Relaxed structures: Cs2PbSnI6

In Cs2PbSnI6, every Cs atom was replaced by K, Rb or Tl. Each began in the structure of Cs2PbSnI6, and the atoms and the lattice relaxed within its symmetry.

Rb2PbSnI6 (P4/mmm), held on the lattice of Cs2PbSnI6, relaxed in PBE:
{"group": "P4/mmm", "cell": {"a": 6.358, "c": 12.711}, "sites": [["I", "2e", 0, 0.5, 0.5], ["I", "2f", 0, 0.5, 0], ["I", "2h", 0.5, 0.5, 0.2468], ["Pb", "1d", 0.5, 0.5, 0.5], ["Rb", "2g", 0, 0, 0.2442], ["Sn", "1c", 0.5, 0.5, 0]]}
